Relaxed structures: ZrTiPt2Si2

In ZrTiPt2Si2, one Pt atom in 8 (next to 2 Pt, 4 Si, 4 Ti and 2 Zr) was replaced by Ni, Cu or Zn. All runs used one cell of 24 atoms, in which the atoms and the lattice relaxed.

ZrTiPt2Si2 (Pmc21), relaxed in r2SCAN:
{"group": "Pmc2_1", "cell": {"a": 3.854, "b": 7.454, "c": 6.509}, "sites": [["Pt", "2a", 0, 0.1824, 0.1445], ["Pt", "2b", 0.5, 0.3122, 0.8528], ["Si", "2a", 0, 0.1198, 0.7622], ["Si", "2b", 0.5, 0.365, 0.238], ["Ti", "2b", 0.5, 0.0715, 0.4761], ["Zr", "2a", 0, 0.4229, 0.5264]]}

ZrTiPt2Si2 (Pmc21), relaxed in PBEsol:
{"group": "Pmc2_1", "cell": {"a": 3.834, "b": 7.429, "c": 6.46}, "sites": [["Pt", "2a", 0, 0.1835, 0.1449], ["Pt", "2b", 0.5, 0.3109, 0.8529], ["Si", "2a", 0, 0.1197, 0.7613], ["Si", "2b", 0.5, 0.3664, 0.2389], ["Ti", "2b", 0.5, 0.0715, 0.4749], ["Zr", "2a", 0, 0.4236, 0.5271]]}

ZrTiPt2Si2 (Pmc21), relaxed in HSE06:
{"group": "Pmc2_1", "cell": {"a": 3.838, "b": 7.43, "c": 6.497}, "sites": [["Pt", "2a", 0, 0.1836, 0.1432], ["Pt", "2b", 0.5, 0.3122, 0.8535], ["Si", "2a", 0, 0.1189, 0.761], ["Si", "2b", 0.5, 0.3651, 0.2394], ["Ti", "2b", 0.5, 0.071, 0.4763], ["Zr", "2a", 0, 0.4222, 0.5265]]}

ZrTiPt2Si2 (Pmc21), relaxed in HISS:
{"group": "Pmc2_1", "cell": {"a": 3.823, "b": 7.401, "c": 6.485}, "sites": [["Pt", "2a", 0, 0.1836, 0.1422], ["Pt", "2b", 0.5, 0.313, 0.8537], ["Si", "2a", 0, 0.1179, 0.7617], ["Si", "2b", 0.5, 0.3647, 0.2394], ["Ti", "2b", 0.5, 0.0712, 0.4768], ["Zr", "2a", 0, 0.4214, 0.5262]]}

Ni substituting for Pt (next to 2 Pt, 4 Si, 4 Ti and 2 Zr) in ZrTiPt2Si2 (Pmc21), 1 in 8, relaxed in r2SCAN:
24
Lattice="-3.841 0.0031 -6.4858 3.841 0.0031 -6.4858 3.841 -7.4102 0.0036" pbc="T T T"
Si 3.841 -6.509 -11.431
Si 1.973 -2.65 -11.251
Pt 0 -1.349 -10.673
Zr 3.841 -4.263 -9.899
Ti 1.907 -6.899 -9.582
Pt 1.935 -2.294 -8.789
Si 0 -0.887 -8.18
Si 1.917 -4.7 -8.03
Pt 0 -6.051 -7.422
Pt 3.841 -6.048 -7.419
Zr 0 -3.123 -6.633
Zr 3.841 -3.122 -6.647
Ti -1.92 -0.512 -6.33
Ti 1.92 -0.512 -6.33
Pt 1.935 -5.086 -5.522
Pt 5.747 -5.086 -5.522
Si 3.841 -6.633 -4.916
Si 1.868 -2.653 -4.765
Ni 0 -1.399 -4.143
Zr 3.841 -4.285 -3.437
Ti 1.934 -6.903 -3.096
Pt 1.906 -2.297 -2.303
Si 0 -0.885 -1.751
Si 1.924 -4.703 -1.544

Ni substituting for Pt (next to 2 Pt, 4 Si, 4 Ti and 2 Zr) in ZrTiPt2Si2 (Pmc21), 1 in 8, relaxed in PBEsol:
24
Lattice="-3.8209 0.0031 -6.4384 3.8209 0.0031 -6.4384 3.8209 -7.3849 0.0036" pbc="T T T"
Si 3.821 -6.487 -11.341
Si 1.964 -2.651 -11.175
Pt 0 -1.352 -10.597
Zr 3.821 -4.244 -9.829
Ti 1.901 -6.872 -9.503
Pt 1.923 -2.278 -8.725
Si 0 -0.882 -8.115
Si 1.908 -4.673 -7.976
Pt 0 -6.022 -7.371
Pt 3.821 -6.021 -7.365
Zr 0 -3.118 -6.592
Zr 3.821 -3.113 -6.602
Ti -1.913 -0.512 -6.278
Ti 1.913 -0.512 -6.278
Pt 1.926 -5.08 -5.482
Pt 5.716 -5.08 -5.482
Si 3.821 -6.613 -4.874
Si 1.857 -2.654 -4.736
Ni 0 -1.4 -4.116
Zr 3.821 -4.266 -3.417
Ti 1.92 -6.876 -3.064
Pt 1.897 -2.281 -2.286
Si 0 -0.88 -1.736
Si 1.913 -4.676 -1.538

Ni substituting for Pt (next to 2 Pt, 4 Si, 4 Ti and 2 Zr) in ZrTiPt2Si2 (Pmc21), 1 in 8, relaxed in HSE06:
24
Lattice="-3.8236 0.0028 -6.4755 3.8236 0.0028 -6.4755 3.8236 -7.3887 0.0032" pbc="T T T"
Si 3.824 -6.498 -11.406
Si 1.966 -2.646 -11.24
Pt 0 -1.355 -10.649
Zr 3.824 -4.256 -9.886
Ti 1.904 -6.881 -9.565
Pt 1.925 -2.288 -8.778
Si 0 -0.878 -8.157
Si 1.909 -4.685 -8.027
Pt 0 -6.025 -7.403
Pt 3.824 -6.022 -7.4
Zr 0 -3.111 -6.625
Zr 3.824 -3.109 -6.638
Ti -1.912 -0.508 -6.322
Ti 1.912 -0.508 -6.322
Pt 1.925 -5.072 -5.52
Pt 5.723 -5.072 -5.52
Si 3.824 -6.62 -4.901
Si 1.858 -2.649 -4.765
Ni 0 -1.4 -4.131
Zr 3.824 -4.278 -3.433
Ti 1.92 -6.884 -3.089
Pt 1.899 -2.29 -2.303
Si 0 -0.876 -1.742
Si 1.915 -4.688 -1.552

Ni substituting for Pt (next to 2 Pt, 4 Si, 4 Ti and 2 Zr) in ZrTiPt2Si2 (Pmc21), 1 in 8, relaxed in HISS:
24
Lattice="-3.8089 0.0022 -6.4613 3.8089 0.0022 -6.4613 3.8089 -7.3614 0.0026" pbc="T T T"
Si 3.809 -6.483 -11.386
Si 1.959 -2.634 -11.215
Pt 0 -1.351 -10.618
Zr 3.809 -4.246 -9.864
Ti 1.897 -6.856 -9.546
Pt 1.916 -2.284 -8.76
Si 0 -0.868 -8.14
Si 1.901 -4.671 -8.01
Pt 0 -6.004 -7.382
Pt 3.809 -5.999 -7.379
Zr 0 -3.095 -6.608
Zr 3.809 -3.093 -6.621
Ti -1.904 -0.508 -6.312
Ti 1.904 -0.508 -6.312
Pt 1.916 -5.049 -5.51
Pt 5.702 -5.049 -5.51
Si 3.809 -6.604 -4.894
Si 1.85 -2.636 -4.753
Ni 0 -1.395 -4.116
Zr 3.809 -4.268 -3.425
Ti 1.912 -6.858 -3.085
Pt 1.892 -2.286 -2.299
Si 0 -0.866 -1.746
Si 1.908 -4.673 -1.549

Cu substituting for Pt (next to 2 Pt, 4 Si, 4 Ti and 2 Zr) in ZrTiPt2Si2 (Pmc21), 1 in 8, relaxed in r2SCAN:
24
Lattice="-3.8501 0.0011 -6.493 3.8501 0.0011 -6.493 3.8501 -7.426 0.0013" pbc="T T T"
Si 3.85 -6.524 -11.434
Si 1.946 -2.698 -11.267
Pt 0 -1.346 -10.681
Zr 3.85 -4.278 -9.916
Ti 1.904 -6.905 -9.586
Pt 1.936 -2.292 -8.793
Si 0 -0.895 -8.177
Si 1.919 -4.707 -8.043
Pt 0 -6.062 -7.422
Pt 3.85 -6.062 -7.448
Zr 3.85 -3.141 -6.67
Zr 0 -3.139 -6.63
Ti -1.935 -0.518 -6.332
Ti 1.935 -0.518 -6.332
Pt 1.935 -5.113 -5.536
Pt 5.765 -5.113 -5.536
Si 3.85 -6.6 -4.948
Si 1.904 -2.699 -4.774
Cu 0 -1.394 -4.196
Zr 3.85 -4.289 -3.431
Ti 1.946 -6.906 -3.093
Pt 1.914 -2.293 -2.3
Si 0 -0.883 -1.721
Si 1.931 -4.709 -1.55

Cu substituting for Pt (next to 2 Pt, 4 Si, 4 Ti and 2 Zr) in ZrTiPt2Si2 (Pmc21), 1 in 8, relaxed in PBEsol:
24
Lattice="-3.8304 0.0011 -6.4439 3.8304 0.0011 -6.4439 3.8304 -7.3992 0.0012" pbc="T T T"
Si 3.83 -6.502 -11.342
Si 1.938 -2.696 -11.188
Pt 0 -1.35 -10.6
Zr 3.83 -4.26 -9.844
Ti 1.895 -6.879 -9.505
Pt 1.925 -2.277 -8.727
Si 0 -0.889 -8.111
Si 1.91 -4.681 -7.987
Pt 0 -6.032 -7.371
Pt 3.83 -6.033 -7.39
Zr 0 -3.132 -6.588
Zr 3.83 -3.132 -6.623
Ti -1.928 -0.517 -6.28
Ti 1.928 -0.517 -6.28
Pt 1.925 -5.104 -5.494
Pt 5.736 -5.104 -5.494
Si 3.83 -6.58 -4.904
Si 1.892 -2.697 -4.744
Cu 0 -1.393 -4.164
Zr 3.83 -4.269 -3.411
Ti 1.935 -6.881 -3.061
Pt 1.905 -2.279 -2.283
Si 0 -0.879 -1.705
Si 1.92 -4.682 -1.543

Cu substituting for Pt (next to 2 Pt, 4 Si, 4 Ti and 2 Zr) in ZrTiPt2Si2 (Pmc21), 1 in 8, relaxed in HSE06:
24
Lattice="-3.8317 -0.0022 -6.4849 3.8317 -0.0022 -6.4849 3.8317 -7.411 -0.0025" pbc="T T T"
Si 3.832 -6.525 -11.414
Si 1.931 -2.711 -11.267
Pt 0 -1.355 -10.66
Zr 3.832 -4.282 -9.911
Ti 1.904 -6.893 -9.571
Pt 1.925 -2.288 -8.792
Si 0 -0.891 -8.151
Si 1.909 -4.696 -8.046
Pt 0 -6.045 -7.406
Pt 3.832 -6.043 -7.437
Zr 3.832 -3.136 -6.67
Zr 0 -3.135 -6.626
Ti -1.925 -0.519 -6.325
Ti 1.925 -0.519 -6.325
Pt 1.924 -5.108 -5.539
Pt 5.739 -5.108 -5.539
Si 3.832 -6.591 -4.936
Si 1.901 -2.708 -4.782
Cu 0 -1.405 -4.181
Zr 3.832 -4.287 -3.43
Ti 1.928 -6.89 -3.086
Pt 1.906 -2.286 -2.307
Si 0 -0.872 -1.706
Si 1.922 -4.693 -1.561

Cu substituting for Pt (next to 2 Pt, 4 Si, 4 Ti and 2 Zr) in ZrTiPt2Si2 (Pmc21), 1 in 8, relaxed in HISS:
24
Lattice="-3.8149 -0.0032 -6.4744 3.8149 -0.0032 -6.4744 3.8149 -7.3859 -0.0036" pbc="T T T"
Si 3.815 -6.514 -11.402
Si 1.922 -2.703 -11.249
Pt 0 -1.353 -10.638
Zr 3.815 -4.276 -9.896
Ti 1.9 -6.868 -9.557
Pt 1.916 -2.286 -8.78
Si 0 -0.882 -8.138
Si 1.901 -4.682 -8.034
Pt 0 -6.025 -7.388
Pt 3.815 -6.02 -7.421
Zr 3.815 -3.118 -6.66
Zr 0 -3.119 -6.612
Ti -1.914 -0.52 -6.317
Ti 1.914 -0.52 -6.317
Pt 1.915 -5.087 -5.533
Pt 5.715 -5.087 -5.533
Si 3.815 -6.576 -4.933
Si 1.893 -2.7 -4.774
Cu 0 -1.405 -4.167
Zr 3.815 -4.281 -3.425
Ti 1.915 -6.865 -3.083
Pt 1.899 -2.282 -2.305
Si 0 -0.859 -1.71
Si 1.914 -4.679 -1.559

Zn substituting for Pt (next to 2 Pt, 4 Si, 4 Ti and 2 Zr) in ZrTiPt2Si2 (Pmc21), 1 in 8, relaxed in r2SCAN:
24
Lattice="-3.8622 0.0055 -6.4945 3.8622 0.0055 -6.4945 3.8622 -7.4496 0.0064" pbc="T T T"
Si 3.862 -6.54 -11.429
Si 1.919 -2.734 -11.266
Pt 0 -1.338 -10.681
Zr 3.862 -4.288 -9.921
Ti 1.891 -6.91 -9.586
Pt 1.944 -2.296 -8.778
Si 0 -0.9 -8.184
Si 1.923 -4.718 -8.042
Pt 3.862 -6.079 -7.468
Pt 0 -6.075 -7.413
Zr 3.862 -3.156 -6.682
Zr 0 -3.149 -6.612
Ti -1.936 -0.519 -6.325
Ti 1.936 -0.519 -6.325
Pt 1.933 -5.132 -5.539
Pt 5.791 -5.132 -5.539
Si 3.862 -6.554 -4.977
Si 1.943 -2.74 -4.772
Zn 0 -1.369 -4.231
Zr 3.862 -4.293 -3.412
Ti 1.971 -6.916 -3.091
Pt 1.919 -2.302 -2.284
Si 0 -0.882 -1.687
Si 1.939 -4.724 -1.547

Zn substituting for Pt (next to 2 Pt, 4 Si, 4 Ti and 2 Zr) in ZrTiPt2Si2 (Pmc21), 1 in 8, relaxed in PBEsol:
24
Lattice="-3.843 0.0046 -6.4447 3.843 0.0046 -6.4447 3.843 -7.4216 0.0053" pbc="T T T"
Si 3.843 -6.518 -11.336
Si 1.911 -2.732 -11.187
Pt 0 -1.342 -10.599
Zr 3.843 -4.271 -9.849
Ti 1.883 -6.887 -9.504
Pt 1.932 -2.281 -8.712
Si 0 -0.894 -8.116
Si 1.915 -4.692 -7.986
Pt 3.843 -6.05 -7.41
Pt 0 -6.045 -7.363
Zr 0 -3.142 -6.57
Zr 3.843 -3.148 -6.634
Ti -1.929 -0.518 -6.274
Ti 1.929 -0.518 -6.274
Pt 1.923 -5.123 -5.497
Pt 5.763 -5.123 -5.497
Si 3.843 -6.534 -4.932
Si 1.932 -2.737 -4.742
Zn 0 -1.37 -4.198
Zr 3.843 -4.272 -3.394
Ti 1.96 -6.891 -3.06
Pt 1.911 -2.286 -2.267
Si 0 -0.879 -1.668
Si 1.928 -4.696 -1.542

Zn substituting for Pt (next to 2 Pt, 4 Si, 4 Ti and 2 Zr) in ZrTiPt2Si2 (Pmc21), 1 in 8, relaxed in HSE06:
24
Lattice="-3.8443 0.0017 -6.4846 3.8443 0.0017 -6.4846 3.8443 -7.4328 0.0021" pbc="T T T"
Si 3.844 -6.539 -11.407
Si 1.904 -2.746 -11.264
Pt 0 -1.348 -10.655
Zr 3.844 -4.291 -9.913
Ti 1.892 -6.896 -9.571
Pt 1.935 -2.292 -8.775
Si 0 -0.898 -8.156
Si 1.914 -4.706 -8.043
Pt 3.844 -6.059 -7.451
Pt 0 -6.056 -7.398
Zr 3.844 -3.15 -6.679
Zr 0 -3.144 -6.606
Ti -1.93 -0.519 -6.317
Ti 1.93 -0.519 -6.317
Pt 1.922 -5.127 -5.541
Pt 5.766 -5.127 -5.541
Si 3.844 -6.547 -4.965
Si 1.941 -2.747 -4.779
Zn 0 -1.382 -4.211
Zr 3.844 -4.289 -3.412
Ti 1.953 -6.898 -3.087
Pt 1.909 -2.294 -2.29
Si 0 -0.87 -1.67
Si 1.93 -4.707 -1.559

Zn substituting for Pt (next to 2 Pt, 4 Si, 4 Ti and 2 Zr) in ZrTiPt2Si2 (Pmc21), 1 in 8, relaxed in HISS:
24
Lattice="-3.8256 -0.0012 -6.478 3.8256 -0.0012 -6.478 3.8256 -7.4086 -0.0014" pbc="T T T"
Si 3.826 -6.534 -11.399
Si 1.895 -2.742 -11.254
Pt 0 -1.351 -10.64
Zr 3.826 -4.293 -9.906
Ti 1.881 -6.876 -9.561
Pt 1.925 -2.293 -8.772
Si 0 -0.893 -8.149
Si 1.904 -4.695 -8.036
Pt 0 -6.035 -7.377
Pt 3.826 -6.038 -7.441
Zr 3.826 -3.129 -6.677
Zr 0 -3.129 -6.598
Ti -1.919 -0.523 -6.317
Ti 1.919 -0.523 -6.317
Pt 1.914 -5.107 -5.539
Pt 5.737 -5.107 -5.539
Si 3.826 -6.539 -4.964
Si 1.931 -2.74 -4.776
Zn 0 -1.389 -4.196
Zr 3.826 -4.286 -3.41
Ti 1.945 -6.875 -3.083
Pt 1.901 -2.292 -2.294
Si 0 -0.851 -1.683
Si 1.921 -4.693 -1.558
